Relaxed structures: Ru2FeAl

In Ru2FeAl, one Al atom in 8 was replaced by Ge or Hg. All runs used one cell of 32 atoms, in which the atoms and the lattice relaxed.

Ru2FeAl (P4/mmm), spin-polarized, relaxed in PBEsol:
{"group": "P4/mmm", "cell": {"a": 4.154, "c": 2.956}, "sites": [["Al", "1c", 0.5, 0.5, 0], ["Fe", "1a", 0, 0, 0], ["Ru", "2e", 0, 0.5, 0.5]]}

Ge substituting for Al in Ru2FeAl (P4/mmm), 1 in 8, spin-polarized, relaxed in PBEsol:
{"group": "I4/mmm", "cell": {"a": 8.314, "c": 11.824}, "sites": [["Al", "2a", 0, 0, 0], ["Al", "4c", 0, 0.5, 0], ["Al", "4d", 0, 0.5, 0.25], ["Al", "4e", 0, 0, 0.2479], ["Fe", "8f", 0.25, 0.25, 0.25], ["Fe", "8h", 0.248, 0.248, 0], ["Ge", "2b", 0, 0, 0.5], ["Ru", "16n", 0, 0.2484, 0.3756], ["Ru", "16n", 0, 0.2504, 0.1251]]}

Hg substituting for Al in Ru2FeAl (P4/mmm), 1 in 8, spin-polarized, relaxed in PBEsol:
{"group": "I4/mmm", "cell": {"a": 8.355, "c": 11.917}, "sites": [["Al", "2b", 0, 0, 0.5], ["Al", "4c", 0, 0.5, 0], ["Al", "4d", 0, 0.5, 0.25], ["Al", "4e", 0, 0, 0.2518], ["Fe", "8f", 0.25, 0.25, 0.25], ["Fe", "8h", 0.2498, 0.2498, 0.5], ["Hg", "2a", 0, 0, 0], ["Ru", "16n", 0, 0.2504, 0.3752], ["Ru", "16n", 0, 0.2567, 0.1292]]}
